Relaxed structures: Rb2Ca2AsSb

Biaxial strain was applied to Rb2Ca2AsSb in the (001) plane. Positive strain is tensile. The atoms and the rest of the lattice relaxed, so that the only stress is the imposed one.

Rb2Ca2AsSb (P4mm), +0.5% biaxial strain in the (001) plane, relaxed in PBEsol (VASP):
{"group": "P4mm", "cell": {"a": 5.24, "c": 8.121}, "sites": [["As", "1a", 0, 0, 0.8177], ["Ca", "2c", 0, 0.5, 0.9887], ["Rb", "1a", 0, 0, 0.3716], ["Rb", "1b", 0.5, 0.5, 0.6356], ["Sb", "1b", 0.5, 0.5, 0.1977]]}

Rb2Ca2AsSb (P4mm), +1% biaxial strain in the (001) plane, relaxed in PBEsol (VASP):
{"group": "P4mm", "cell": {"a": 5.266, "c": 8.086}, "sites": [["As", "1a", 0, 0, 0.8191], ["Ca", "2c", 0, 0.5, 0.9887], ["Rb", "1a", 0, 0, 0.3714], ["Rb", "1b", 0.5, 0.5, 0.6357], ["Sb", "1b", 0.5, 0.5, 0.1964]]}

Rb2Ca2AsSb (P4mm), +1.5% biaxial strain in the (001) plane, relaxed in PBEsol (VASP):
{"group": "P4mm", "cell": {"a": 5.292, "c": 8.05}, "sites": [["As", "1a", 0, 0, 0.8206], ["Ca", "2c", 0, 0.5, 0.9886], ["Rb", "1a", 0, 0, 0.3713], ["Rb", "1b", 0.5, 0.5, 0.6357], ["Sb", "1b", 0.5, 0.5, 0.1951]]}

Rb2Ca2AsSb (P4mm), +1.5% biaxial strain in the (001) plane, other dimensions held, relaxed in PBEsol (VASP):
{"group": "P4mm", "cell": {"a": 5.292, "c": 8.157}, "sites": [["As", "1a", 0, 0, 0.8213], ["Ca", "2c", 0, 0.5, 0.9889], ["Rb", "1a", 0, 0, 0.3706], ["Rb", "1b", 0.5, 0.5, 0.6351], ["Sb", "1b", 0.5, 0.5, 0.1951]]}
